Relaxed structures: NiZrF6

Biaxial strain was applied to NiZrF6 in the (001) plane. Positive strain is tensile. The atoms and the rest of the lattice relaxed, so that the only stress is the imposed one.

NiZrF6 (Fm-3m), spin-polarized, relaxed in HSE06 (our DFT code):
{"group": "Fm-3m", "cell": {"a": 8.02}, "sites": [["F", "24e", 0, 0, 0.2499], ["Ni", "4a", 0, 0, 0], ["Zr", "4b", 0, 0, 0.5]]}

NiZrF6 (Fm-3m), spin-polarized, relaxed in r2SCAN (our DFT code):
{"group": "Fm-3m", "cell": {"a": 7.997}, "sites": [["F", "24e", 0, 0, 0.2485], ["Ni", "4a", 0, 0, 0], ["Zr", "4b", 0, 0, 0.5]]}

NiZrF6 (Fm-3m), spin-polarized, relaxed in PBE0-1/3 (our DFT code):
{"group": "Fm-3m", "cell": {"a": 8.001}, "sites": [["F", "24e", 0, 0, 0.2499], ["Ni", "4a", 0, 0, 0], ["Zr", "4b", 0, 0, 0.5]]}

NiZrF6 (Fm-3m), spin-polarized, relaxed in AM05 (SIESTA):
{"group": "Fm-3m", "cell": {"a": 8.002}, "sites": [["F", "24e", 0, 0, 0.2486], ["Ni", "4a", 0, 0, 0], ["Zr", "4b", 0, 0, 0.5]]}

NiZrF6 (Fm-3m), -1.5% biaxial strain in the (001) plane, spin-polarized, relaxed in HSE06 (our DFT code):
{"group": "I4/mmm", "cell": {"a": 5.586, "c": 8.055}, "sites": [["F", "4e", 0, 0, 0.2509], ["F", "8h", 0.2482, 0.2482, 0], ["Ni", "2a", 0, 0, 0], ["Zr", "2b", 0, 0, 0.5]]}

NiZrF6 (Fm-3m), -1.5% biaxial strain in the (001) plane, spin-polarized, relaxed in PBEsol (our DFT code):
{"group": "I4/mmm", "cell": {"a": 5.551, "c": 8.003}, "sites": [["F", "4e", 0, 0, 0.2492], ["F", "8h", 0.2468, 0.2468, 0], ["Ni", "2a", 0, 0, 0], ["Zr", "2b", 0, 0, 0.5]]}

NiZrF6 (Fm-3m), -1.5% biaxial strain in the (001) plane, spin-polarized, relaxed in r2SCAN (our DFT code):
{"group": "I4/mmm", "cell": {"a": 5.57, "c": 8.029}, "sites": [["F", "4e", 0, 0, 0.2493], ["F", "8h", 0.247, 0.247, 0], ["Ni", "2a", 0, 0, 0], ["Zr", "2b", 0, 0, 0.5]]}

NiZrF6 (Fm-3m), -1.5% biaxial strain in the (001) plane, spin-polarized, relaxed in PBE0-1/3 (our DFT code):
{"group": "I4/mmm", "cell": {"a": 5.573, "c": 8.035}, "sites": [["F", "4e", 0, 0, 0.2508], ["F", "8h", 0.2482, 0.2482, 0], ["Ni", "2a", 0, 0, 0], ["Zr", "2b", 0, 0, 0.5]]}

NiZrF6 (Fm-3m), -1.5% biaxial strain in the (001) plane, spin-polarized, relaxed in AM05 (SIESTA):
{"group": "I4/mmm", "cell": {"a": 5.574, "c": 8.029}, "sites": [["F", "4e", 0, 0, 0.2493], ["F", "8h", 0.247, 0.247, 0], ["Ni", "2a", 0, 0, 0], ["Zr", "2b", 0, 0, 0.5]]}

NiZrF6 (Fm-3m), -0.75% biaxial strain in the (001) plane, spin-polarized, relaxed in HSE06 (our DFT code):
{"group": "I4/mmm", "cell": {"a": 5.629, "c": 8.037}, "sites": [["F", "4e", 0, 0, 0.2504], ["F", "8h", 0.2491, 0.2491, 0], ["Ni", "2a", 0, 0, 0], ["Zr", "2b", 0, 0, 0.5]]}

NiZrF6 (Fm-3m), -0.75% biaxial strain in the (001) plane, spin-polarized, relaxed in PBEsol (our DFT code):
{"group": "I4/mmm", "cell": {"a": 5.594, "c": 7.987}, "sites": [["F", "4e", 0, 0, 0.2488], ["F", "8h", 0.2476, 0.2476, 0], ["Ni", "2a", 0, 0, 0], ["Zr", "2b", 0, 0, 0.5]]}

NiZrF6 (Fm-3m), -0.75% biaxial strain in the (001) plane, spin-polarized, relaxed in r2SCAN (our DFT code):
{"group": "I4/mmm", "cell": {"a": 5.612, "c": 8.013}, "sites": [["F", "4e", 0, 0, 0.249], ["F", "8h", 0.2478, 0.2478, 0], ["Ni", "2a", 0, 0, 0], ["Zr", "2b", 0, 0, 0.5]]}

NiZrF6 (Fm-3m), -0.75% biaxial strain in the (001) plane, spin-polarized, relaxed in PBE0-1/3 (our DFT code):
{"group": "I4/mmm", "cell": {"a": 5.615, "c": 8.018}, "sites": [["F", "4e", 0, 0, 0.2504], ["F", "8h", 0.249, 0.249, 0], ["Ni", "2a", 0, 0, 0], ["Zr", "2b", 0, 0, 0.5]]}

NiZrF6 (Fm-3m), -0.75% biaxial strain in the (001) plane, spin-polarized, relaxed in AM05 (SIESTA):
{"group": "I4/mmm", "cell": {"a": 5.616, "c": 8.015}, "sites": [["F", "4e", 0, 0, 0.249], ["F", "8h", 0.2478, 0.2478, 0], ["Ni", "2a", 0, 0, 0], ["Zr", "2b", 0, 0, 0.5]]}

NiZrF6 (Fm-3m), +0.75% biaxial strain in the (001) plane, spin-polarized, relaxed in HSE06 (our DFT code):
{"group": "I4/mmm", "cell": {"a": 5.714, "c": 8.003}, "sites": [["F", "4e", 0, 0, 0.2494], ["F", "8h", 0.2491, 0.2491, 0.5], ["Ni", "2a", 0, 0, 0], ["Zr", "2b", 0, 0, 0.5]]}

NiZrF6 (Fm-3m), +0.75% biaxial strain in the (001) plane, spin-polarized, relaxed in PBEsol (our DFT code):
{"group": "I4/mmm", "cell": {"a": 5.678, "c": 7.954}, "sites": [["F", "4e", 0, 0, 0.2479], ["F", "8h", 0.2492, 0.2492, 0], ["Ni", "2a", 0, 0, 0], ["Zr", "2b", 0, 0, 0.5]]}

NiZrF6 (Fm-3m), +0.75% biaxial strain in the (001) plane, spin-polarized, relaxed in r2SCAN (our DFT code):
{"group": "I4/mmm", "cell": {"a": 5.697, "c": 7.982}, "sites": [["F", "4e", 0, 0, 0.2481], ["F", "8h", 0.2494, 0.2494, 0], ["Ni", "2a", 0, 0, 0], ["Zr", "2b", 0, 0, 0.5]]}

NiZrF6 (Fm-3m), +0.75% biaxial strain in the (001) plane, spin-polarized, relaxed in PBE0-1/3 (our DFT code):
{"group": "I4/mmm", "cell": {"a": 5.7, "c": 7.984}, "sites": [["F", "4e", 0, 0, 0.2494], ["F", "8h", 0.2492, 0.2492, 0.5], ["Ni", "2a", 0, 0, 0], ["Zr", "2b", 0, 0, 0.5]]}

NiZrF6 (Fm-3m), +0.75% biaxial strain in the (001) plane, spin-polarized, relaxed in AM05 (SIESTA):
{"group": "I4/mmm", "cell": {"a": 5.701, "c": 7.988}, "sites": [["F", "4e", 0, 0, 0.2482], ["F", "8h", 0.2495, 0.2495, 0], ["Ni", "2a", 0, 0, 0], ["Zr", "2b", 0, 0, 0.5]]}

NiZrF6 (Fm-3m), +1.5% biaxial strain in the (001) plane, spin-polarized, relaxed in HSE06 (our DFT code):
{"group": "I4/mmm", "cell": {"a": 5.756, "c": 7.987}, "sites": [["F", "4e", 0, 0, 0.2488], ["F", "8h", 0.2481, 0.2481, 0.5], ["Ni", "2a", 0, 0, 0], ["Zr", "2b", 0, 0, 0.5]]}

NiZrF6 (Fm-3m), +1.5% biaxial strain in the (001) plane, spin-polarized, relaxed in PBEsol (our DFT code):
{"group": "I4/mmm", "cell": {"a": 5.72, "c": 7.939}, "sites": [["F", "4e", 0, 0, 0.2474], ["F", "8h", 0.2498, 0.2498, 0.5], ["Ni", "2a", 0, 0, 0], ["Zr", "2b", 0, 0, 0.5]]}

NiZrF6 (Fm-3m), +1.5% biaxial strain in the (001) plane, spin-polarized, relaxed in r2SCAN (our DFT code):
{"group": "I4/mmm", "cell": {"a": 5.74, "c": 7.966}, "sites": [["F", "4e", 0, 0, 0.2476], ["F", "8h", 0.2497, 0.2497, 0.5], ["Ni", "2a", 0, 0, 0], ["Zr", "2b", 0, 0, 0.5]]}

NiZrF6 (Fm-3m), +1.5% biaxial strain in the (001) plane, spin-polarized, relaxed in PBE0-1/3 (our DFT code):
{"group": "I4/mmm", "cell": {"a": 5.742, "c": 7.969}, "sites": [["F", "4e", 0, 0, 0.2488], ["F", "8h", 0.2482, 0.2482, 0.5], ["Ni", "2a", 0, 0, 0], ["Zr", "2b", 0, 0, 0.5]]}

NiZrF6 (Fm-3m), +1.5% biaxial strain in the (001) plane, spin-polarized, relaxed in AM05 (SIESTA):
{"group": "I4/mmm", "cell": {"a": 5.743, "c": 7.974}, "sites": [["F", "4e", 0, 0, 0.2477], ["F", "8h", 0.2495, 0.2495, 0.5], ["Ni", "2a", 0, 0, 0], ["Zr", "2b", 0, 0, 0.5]]}

NiZrF6 (Fm-3m), +1.5% biaxial strain in the (001) plane, other dimensions held, spin-polarized, relaxed in HSE06 (our DFT code):
{"group": "I4/mmm", "cell": {"a": 5.756, "c": 8.02}, "sites": [["F", "4e", 0, 0, 0.2494], ["F", "8h", 0.2482, 0.2482, 0.5], ["Ni", "2a", 0, 0, 0], ["Zr", "2b", 0, 0, 0.5]]}

NiZrF6 (Fm-3m), +1.5% biaxial strain in the (001) plane, other dimensions held, spin-polarized, relaxed in PBEsol (our DFT code):
{"group": "I4/mmm", "cell": {"a": 5.72, "c": 7.97}, "sites": [["F", "4e", 0, 0, 0.2479], ["F", "8h", 0.2499, 0.2499, 0.5], ["Ni", "2a", 0, 0, 0], ["Zr", "2b", 0, 0, 0.5]]}

NiZrF6 (Fm-3m), +1.5% biaxial strain in the (001) plane, other dimensions held, spin-polarized, relaxed in r2SCAN (our DFT code):
{"group": "I4/mmm", "cell": {"a": 5.74, "c": 7.997}, "sites": [["F", "4e", 0, 0, 0.2481], ["F", "8h", 0.2497, 0.2497, 0.5], ["Ni", "2a", 0, 0, 0], ["Zr", "2b", 0, 0, 0.5]]}

NiZrF6 (Fm-3m), +1.5% biaxial strain in the (001) plane, other dimensions held, spin-polarized, relaxed in PBE0-1/3 (our DFT code):
{"group": "I4/mmm", "cell": {"a": 5.742, "c": 8.001}, "sites": [["F", "4e", 0, 0, 0.2493], ["F", "8h", 0.2482, 0.2482, 0.5], ["Ni", "2a", 0, 0, 0], ["Zr", "2b", 0, 0, 0.5]]}

NiZrF6 (Fm-3m), +1.5% biaxial strain in the (001) plane, other dimensions held, spin-polarized, relaxed in AM05 (SIESTA):
{"group": "I4/mmm", "cell": {"a": 5.743, "c": 8.002}, "sites": [["F", "4e", 0, 0, 0.2481], ["F", "8h", 0.2495, 0.2495, 0.5], ["Ni", "2a", 0, 0, 0], ["Zr", "2b", 0, 0, 0.5]]}
